Computed properties of Pb2ZnSe3 (P3m1)

This crystal was modelled from Cd2ZnSe3 (P3m1; itself made from CdSe by substitution) by replacing Cd by Pb.

Structure relaxed by PBEsol in the program VASP. Also run on that structure: the hybrid HSE06@PBE (GPAW). Relaxed separately: the machine-learned potential MACE-MPA-0.

Computing times, on virtual CPUs of a shared server
Method | k-points | One run
PBEsol (VASP) | 7×7×1 | not given
GLLB-SC (GPAW) | 7×7×1 | 2.1 min on 2 CPUs
HSE06@PBE (GPAW) | 4×4×1 | 2 min on 4 CPUs
MACE-MPA-0 | n/a | under 1 s on 1 CPU
One run is the wall time to compute the 12-atom cell from scratch, at fixed geometry with those k-points, plus any analysis of its bands, orbitals and charges, which differs between methods.

The cell's proportions changed by 28% as it relaxed. A machine-learned potential finds that this structure, once disturbed, distorts and gains at least 65 meV per atom. The HSE06@PBE k-mesh misses a band edge, which was reached by a step of 0.27 eV along the PBEsol bands. Spin-orbit coupling is left out of the properties listed below, though the crystal holds Pb.

Trigonal, P3m1 (No. 156), with a = 4.087 Å, c = 25.994 Å
Zn 1c (2/3, 1/3, 0.6545), 1c (2/3, 1/3, 0.3404)
Se 1b (1/3, 2/3, 0.6796), 1c (2/3, 1/3, 0.8697), 1b (1/3, 2/3, 0.3655), 1c (2/3, 1/3, 0.5559), 1b (1/3, 2/3, 0.0557), 1c (2/3, 1/3, 0.2419)
Pb 1b (1/3, 2/3, 0.8097), 1b (1/3, 2/3, 0.4964), 1b (1/3, 2/3, 0.1827), 1c (2/3, 1/3, 0.9961)

Band gap (eV): PBEsol gives 0.57, HSE06@PBE gives 1.05
Formation energy (eV/atom): PBEsol gives −0.389, MACE-MPA-0 gives −0.481
Volume per atom (Å³): PBEsol gives 31.34, MACE-MPA-0 gives 33.50
Harmonic-mean electron mass (m_e): PBEsol gives 0.431

In PBEsol the gap is indirect; the valence edge is mainly Se p; the conduction edge is mainly Pb p and Se p. GLLB-SC in the program GPAW disagrees on the band gap, giving 1.44 eV.

At 0 K, MACE-MPA-0 finds a vibration that is very soft or unstable.